Al2CsAgO4 (P-6m2)

Al2CsAgO4 was derived from YCuO2 (P63/mmc) by making a 1 + 1 superlattice of Cu and Ag (0001) planes, then replacing Y by Al, then replacing Cu by Cs.

Method
Structure relaxed by r2SCAN in the program VASP. Also run on that structure: RPA@r2SCAN (VASP). Relaxed separately: the machine-learned potential SevenNet-l3i5.

Computing times, on virtual CPUs of a shared Intel Xeon server
Method | k-points | One run
r2SCAN (VASP) | 10×10×2 | 3.1 min on 1 CPU
r2SCAN+D4 (VASP) | 10×10×2 | 4.3 min on 2 CPUs
RPA@r2SCAN (VASP) | n/a | 57 min on 16 CPUs
SevenNet-l3i5 | n/a | under 1 s on 1 CPU
One run is the wall time to compute the 8-atom cell from scratch, at fixed geometry with those k-points, plus any analysis of its bands, orbitals and charges, which differs between methods. The RPA's time for a cell covers about twenty starts of its program, on the primitive cell and several k-meshes, which count as one run.

A machine-learned potential finds that this structure, once disturbed, distorts and gains at least 302 meV per atom. The RPA's numerical error is about 5 meV per atom in a crystal with a clear gap and 15 in one without, or at times three times that, so it doesn't resolve smaller differences.

Structure
data_Al2CsAgO4
_symmetry_space_group_name_H-M 'P-6m2'
_symmetry_Int_Tables_number 187
_cell_length_a 3.03
_cell_length_b 3.03
_cell_length_c 13.181
_cell_angle_alpha 90
_cell_angle_beta 90
_cell_angle_gamma 120
loop_
_atom_site_label
_atom_site_fract_x
_atom_site_fract_y
_atom_site_fract_z
O1 0.6667 0.3333 0.1594
O2 0.3333 0.6667 0.3006
Ag1 0.6667 0.3333 0
Cs1 0.3333 0.6667 0.5
Al1 0 0 0.2286

Al has 6 O at 1.97 to 1.99 Å.

Properties
Method | Formation energy (eV/atom) | Volume per atom (Å³)
r2SCAN | −2.031 | 13.10
RPA@r2SCAN | −2.064 | n/a
SevenNet-l3i5 | −1.798 | 13.55

It has no band gap in r2SCAN.

Stability
At 0 K, PBEsol in the program VASP finds a vibration that is very soft or unstable.